Sc3Ta3Al2N2 (Amm2)

The starting structure is that of Zr3AlN (Cmcm), with Zr replaced by equal parts of Sc and Ta in one ordered arrangement.

Method
Structure relaxed by PBEsol in the program Quantum ESPRESSO. Relaxed separately: the machine-learned potential MACE-MPA-0.

Computing times, on virtual CPUs of a shared server
Method | k-points | One run
PBEsol (Quantum ESPRESSO) | 4×10×10 | 6.9 min on 8 CPUs
MACE-MPA-0 | n/a | under 1 s on 1 CPU
One run is the wall time to compute the 10-atom cell from scratch, at fixed geometry with those k-points, plus any analysis of its bands, orbitals and charges, which differs between methods.

The density of states is a broadened average over interpolated bands, and can be 20% or more from the value at the Fermi level itself.

Properties
Formation energy (eV/atom): PBEsol gives −0.868, MACE-MPA-0 gives −0.785
Volume per atom (Å³): PBEsol gives 15.31, MACE-MPA-0 gives 15.81
Bulk modulus (GPa): MACE-MPA-0 gives 113
Density of states at E_F (states/eV per atom): PBEsol gives 0.56

It has no band gap in PBEsol, and the states at the Fermi level are mainly Ta d and Sc d.

Stability
At 0 K, MACE-MPA-0 finds no imaginary vibration in a supercell of 80 atoms.

Structure
The crystal is orthorhombic (Amm2). Its primitive cell in POSCAR format:
Sc3Ta3Al2N2
1.0
-8.6139 0 0
0 -1.6151 5.5016
0 1.6151 5.5016
N Al Sc Ta
2 2 3 3
Direct
0.7542 0.9972 0.9972
0.2458 0.9972 0.9972
0 0.7457 0.7457
0.5 0.2542 0.2542
0.5 0.9589 0.9589
0.715 0.6294 0.6294
0.285 0.6294 0.6294
0 0.0382 0.0382
0.805 0.3749 0.3749
0.195 0.3749 0.3749